Relaxed structures: VNi2

The amount of Pt in VNi2 was varied, by putting it in place of one Ni atom in cells of 27, 15 and 6 atoms. In each cell the atoms and the lattice relaxed.

VNi2 (Immm), relaxed in LDA (Quantum ESPRESSO):
{"group": "Immm", "cell": {"a": 2.462, "b": 3.496, "c": 7.42}, "sites": [["Ni", "4i", 0, 0, 0.332], ["V", "2a", 0, 0, 0]]}

VNi2 (Immm), relaxed in MS2 (VASP):
{"group": "Immm", "cell": {"a": 2.486, "b": 3.532, "c": 7.503}, "sites": [["Ni", "4i", 0, 0, 0.3315], ["V", "2a", 0, 0, 0]]}

Pt substituting for Ni in VNi2 (Immm), 10% Pt, relaxed in LDA (Quantum ESPRESSO):
15
Lattice="3.7318 1.7656 -3.7541 3.7318 1.7656 3.7541 4.9773 -3.5345 0" pbc="T T T"
V 3.732 1.766 -3.703
Ni 4.985 -0.016 -2.495
Ni 7.456 0.013 -2.495
Ni 3.732 1.766 -1.303
Ni 6.261 -1.729 -1.242
Ni 6.18 1.725 -1.242
V 2.445 -0.026 -0.025
V 4.979 -0.038 -0.018
V 7.462 0.034 -0.018
V 9.996 0.023 -0.025
Ni 6.183 -1.757 1.258
Pt 3.732 1.766 1.263
Ni 6.258 1.753 1.258
Ni 4.994 -0.044 2.517
Ni 7.448 0.041 2.517

Pt substituting for Ni in VNi2 (Immm), 10% Pt, relaxed in PBE (CP2K):
15
Lattice="3.8328 1.8024 -3.8478 3.8328 1.8024 3.8478 5.1118 -3.6077 0" pbc="T T T"
V 3.833 1.802 -3.801
Ni 5.118 -0.013 -2.559
Ni 7.659 0.01 -2.559
Ni 6.429 -1.765 -1.273
Ni 3.833 1.802 -1.334
Ni 6.349 1.763 -1.273
V 2.515 -0.026 -0.023
V 5.114 -0.037 -0.018
V 7.663 0.034 -0.018
V 10.263 0.023 -0.023
Ni 6.352 -1.792 1.289
Pt 3.833 1.802 1.293
Ni 6.425 1.789 1.289
Ni 5.129 -0.044 2.581
Ni 7.648 0.041 2.581

Pt substituting for Ni in VNi2 (Immm), 25% Pt, relaxed in LDA (Quantum ESPRESSO):
6
Lattice="2.5303 3.5847 0 2.5193 -3.5769 0 -1.2651 -1.7923 -3.8264" pbc="T T T"
V 1.265 1.792 -3.823
Pt 0 0 -2.547
Ni 2.525 0.004 -2.544
Ni 1.265 1.792 -1.28
Ni 1.26 -1.788 -1.237
V 2.525 0.004 -0.048

Pt substituting for Ni in VNi2 (Immm), 25% Pt, relaxed in MS2 (VASP):
6
Lattice="2.5408 3.6397 0 2.5352 -3.6356 0 -1.2704 -1.8198 -3.8514" pbc="T T T"
V 1.27 1.82 -3.847
Pt 0 0 -2.558
Ni 2.538 0.002 -2.554
Ni 1.268 -1.818 -1.26
Ni 1.27 1.82 -1.292
V 2.538 0.002 -0.044

Pt substituting for Ni in VNi2 (Immm), 25% Pt, relaxed in PBE (CP2K):
6
Lattice="2.5938 3.6601 0 2.5837 -3.653 0 -1.2969 -1.8301 -3.9181" pbc="T T T"
Pt 0 0 -2.61
Ni 2.589 0.004 -2.605
Ni 1.292 -1.826 -1.266
Ni 1.297 1.83 -1.31
V 0 0 -0.001
V 2.589 0.004 -0.044
